Crystal record: Cs3CoO4 (I4/mmm)

Cs3CoO4 was built from Cs3IrO4 (I4/mmm) by replacing Ir by Co.

How was it computed?
VASP relaxed the cell in HSE06, with PBE PAW potentials (O, Co, Cs_sv), a 520 eV cutoff, Gaussian smearing of 0.1 eV, 25% exact exchange screened at 0.2 1/Å, and energies, forces and stresses corrected to twice the k-points along each axis by r2SCAN's change. A copy was also relaxed with r2SCAN (VASP) and the machine-learned potential SevenNet-0.

Computing times, on virtual CPUs of a shared Intel Xeon server
Method | k-points | One run
HSE06 (VASP) | 3×3×3 | 9.1 min on 16 CPUs
r2SCAN (VASP) | 8×8×8 | 6.1 min on 16 CPUs
mBEEF (VASP) | 8×8×8 | 9.5 min on 8 CPUs
HSEsol (VASP) | 4×4×4 | 24 min on 16 CPUs
SevenNet-0 | n/a | under 1 s on 1 CPU
One run is the wall time to compute the 8-atom cell from scratch, at fixed geometry with those k-points, plus any analysis of its bands, orbitals and charges, which differs between methods. Semilocal runs correct the energies, forces and stresses of HSE06 (VASP) for a coarse k-mesh, and a single run's time leaves them out.

A machine-learned potential finds that this structure, once disturbed, distorts and gains at least 9 meV per atom. The HSE06 k-mesh is coarse, which can put its gap about 0.05 eV off. Bulk Cs3CoO4 was computed with parallel spins. At its relaxed geometry under PBEsol, one antiparallel start ends about 20 meV per magnetic atom lower, so the moment, gap and stability given are not the ground state's.

Where are the atoms?
The crystal is tetragonal, I4/mmm (No. 139), with a = 6.700 Å, c = 8.168 Å. Its sites are O 8h (0.316, 0.316, 0); Cs 2a (0, 0, 0), 4d (0, 1/2, 1/4); Co 2b (0, 0, 1/2).

What does the calculation predict?
Property | Method and value
Band gap (eV) | HSE06 gives 1.10, r2SCAN gives 0.50
Formation energy (eV/atom) | HSE06 gives −1.125, r2SCAN gives −1.340
Spin moment per atom (μB) | HSE06 gives 0.50, r2SCAN gives 0.50
Volume per atom (Å³) | HSE06 gives 22.92, r2SCAN gives 22.46, SevenNet-0 gives 22.56

PBEsol+DMFT in the program w2dynamics has no result, as its Monte Carlo chains stayed in different states.

What is known of its stability?
At 0 K, SevenNet-0 finds it unstable, with imaginary vibration at the zone centre (down to 71i cm⁻¹).